Relaxed structures: In6WO12

Shear strain was applied to In6WO12 between [1-100] and [0001]. The strain is the decrease of the right angle between them, in hundredths of a radian. Only the atoms relaxed in the strained cells.

In6WO12 (R-3), +1.8% shear strain between [1-100] and [0001], relaxed in r2SCAN (VASP):
{"group": "P-1", "cell": {"a": 6.219, "b": 6.29, "c": 6.29, "alpha": 98.6, "beta": 99.36, "gamma": 99.36}, "sites": [["In", "2i", 0.14, 0.322, 0.6042], ["In", "2i", 0.3215, 0.6052, 0.1383], ["In", "2i", 0.3947, 0.8594, 0.6758], ["O", "2i", 0.0417, 0.8988, 0.7056], ["O", "2i", 0.1012, 0.2954, 0.9586], ["O", "2i", 0.1757, 0.5936, 0.4128], ["O", "2i", 0.2975, 0.9594, 0.1027], ["O", "2i", 0.4056, 0.5858, 0.8239], ["O", "2i", 0.4142, 0.1758, 0.5937], ["W", "1a", 0, 0, 0]]}

In6WO12 (R-3), +1.8% shear strain between [1-100] and [0001], relaxed in PBEsol (VASP):
{"group": "P-1", "cell": {"a": 6.213, "b": 6.284, "c": 6.284, "alpha": 98.62, "beta": 99.38, "gamma": 99.38}, "sites": [["In", "2i", 0.14, 0.322, 0.6048], ["In", "2i", 0.3214, 0.6058, 0.1382], ["In", "2i", 0.3941, 0.8594, 0.6758], ["O", "2i", 0.0417, 0.8979, 0.7055], ["O", "2i", 0.102, 0.2955, 0.9585], ["O", "2i", 0.1759, 0.5937, 0.4133], ["O", "2i", 0.2976, 0.9594, 0.1035], ["O", "2i", 0.4056, 0.5853, 0.8238], ["O", "2i", 0.4147, 0.176, 0.5939], ["W", "1a", 0, 0, 0]]}

In6WO12 (R-3), +3.6% shear strain between [1-100] and [0001], relaxed in r2SCAN (VASP):
{"group": "P-1", "cell": {"a": 6.172, "b": 6.313, "c": 6.313, "alpha": 98.1, "beta": 99.62, "gamma": 99.62}, "sites": [["In", "2i", 0.1404, 0.3216, 0.6036], ["In", "2i", 0.3202, 0.6056, 0.1369], ["In", "2i", 0.3943, 0.8584, 0.6743], ["O", "2i", 0.0418, 0.8995, 0.7068], ["O", "2i", 0.1004, 0.2951, 0.9584], ["O", "2i", 0.1755, 0.5933, 0.4119], ["O", "2i", 0.2994, 0.9602, 0.1032], ["O", "2i", 0.4052, 0.5853, 0.8237], ["O", "2i", 0.4147, 0.1757, 0.5935], ["W", "1a", 0, 0, 0]]}

In6WO12 (R-3), +3.6% shear strain between [1-100] and [0001], relaxed in PBEsol (VASP):
{"group": "P-1", "cell": {"a": 6.166, "b": 6.308, "c": 6.308, "alpha": 98.12, "beta": 99.64, "gamma": 99.64}, "sites": [["In", "2i", 0.1404, 0.3215, 0.6043], ["In", "2i", 0.32, 0.6062, 0.1368], ["In", "2i", 0.3936, 0.8583, 0.6743], ["O", "2i", 0.0418, 0.8986, 0.7068], ["O", "2i", 0.1011, 0.2953, 0.9583], ["O", "2i", 0.1757, 0.5933, 0.4124], ["O", "2i", 0.2996, 0.9603, 0.104], ["O", "2i", 0.4053, 0.5848, 0.8237], ["O", "2i", 0.4153, 0.1758, 0.5938], ["W", "1a", 0, 0, 0]]}

In6WO12 (R-3), +5.4% shear strain between [1-100] and [0001], relaxed in r2SCAN (VASP):
{"group": "P-1", "cell": {"a": 6.125, "b": 6.337, "c": 6.337, "alpha": 97.6, "beta": 99.88, "gamma": 99.88}, "sites": [["In", "2i", 0.141, 0.3211, 0.6031], ["In", "2i", 0.3188, 0.606, 0.1355], ["In", "2i", 0.3938, 0.8573, 0.6729], ["O", "2i", 0.0418, 0.9003, 0.7079], ["O", "2i", 0.0992, 0.295, 0.9583], ["O", "2i", 0.1753, 0.5928, 0.411], ["O", "2i", 0.3014, 0.9612, 0.1036], ["O", "2i", 0.4049, 0.5847, 0.8236], ["O", "2i", 0.4152, 0.1754, 0.5934], ["W", "1a", 0, 0, 0]]}

In6WO12 (R-3), +5.4% shear strain between [1-100] and [0001], relaxed in PBEsol (VASP):
{"group": "P-1", "cell": {"a": 6.119, "b": 6.331, "c": 6.331, "alpha": 97.62, "beta": 99.91, "gamma": 99.91}, "sites": [["In", "2i", 0.1409, 0.321, 0.6037], ["In", "2i", 0.3185, 0.6066, 0.1353], ["In", "2i", 0.3931, 0.8572, 0.6728], ["O", "2i", 0.0417, 0.8994, 0.7079], ["O", "2i", 0.0998, 0.2953, 0.958], ["O", "2i", 0.1756, 0.5928, 0.4116], ["O", "2i", 0.3017, 0.9615, 0.1042], ["O", "2i", 0.4051, 0.5842, 0.8235], ["O", "2i", 0.4158, 0.1755, 0.5938], ["W", "1a", 0, 0, 0]]}
